Relaxed structures: LiMnRhO4

One point defect at a time was put into LiMnRhO4: Mn vacancy; Mn-on-Rh antisite. The perfect cell has 28 atoms. Its lattice was held, and the atoms relaxed.

LiMnRhO4 (Imma), spin-polarized, relaxed in PBEsol (VASP):
{"group": "Imma", "cell": {"a": 5.714, "b": 6.07, "c": 8.173}, "sites": [["Li", "4e", 0, 0.25, 0.1266], ["Mn", "4d", 0.25, 0.25, 0.75], ["O", "8h", 0, 0.0381, 0.7471], ["O", "8i", 0.2317, 0.25, 0.5182], ["Rh", "4b", 0, 0, 0.5]]}

A neutral Mn vacancy in LiMnRhO4 (Imma), 28-atom cell, spin-polarized, relaxed in PBEsol (VASP):
{"group": "P2/m", "cell": {"a": 5.714, "b": 6.07, "c": 8.173, "beta": 90.0}, "sites": [["Li", "2m", 0.2492, 0, 0.116], ["Li", "2n", 0.2526, 0.5, 0.3799], ["Mn", "1b", 0, 0.5, 0], ["Mn", "1c", 0, 0, 0.5], ["Mn", "1g", 0.5, 0, 0.5], ["O", "2m", 0.0213, 0, 0.7313], ["O", "2m", 0.4823, 0, 0.7334], ["O", "2n", 0.0122, 0.5, 0.7673], ["O", "2n", 0.4546, 0.5, 0.73], ["O", "4o", 0.2194, 0.2703, 0.9841], ["O", "4o", 0.2493, 0.2096, 0.5025], ["Rh", "4o", 0.2509, 0.2543, 0.7526]]}

A neutral Mn-on-Rh antisite in LiMnRhO4 (Imma), 28-atom cell, spin-polarized, relaxed in PBEsol (VASP):
{"group": "P2/m", "cell": {"a": 6.07, "b": 5.714, "c": 8.173, "beta": 90.0}, "sites": [["Li", "2m", 0.2482, 0, 0.6279], ["Li", "2n", 0.2444, 0.5, 0.8735], ["Mn", "1h", 0.5, 0.5, 0.5], ["Mn", "4o", 0.256, 0.2501, 0.2524], ["O", "2m", 0.0424, 0, 0.2487], ["O", "2m", 0.4675, 0, 0.2482], ["O", "2n", 0.0445, 0.5, 0.2546], ["O", "2n", 0.4729, 0.5, 0.2645], ["O", "4o", 0.2509, 0.2322, 0.0215], ["O", "4o", 0.2628, 0.2781, 0.4876], ["Rh", "1a", 0, 0, 0], ["Rh", "1d", 0.5, 0, 0], ["Rh", "1f", 0, 0.5, 0.5]]}
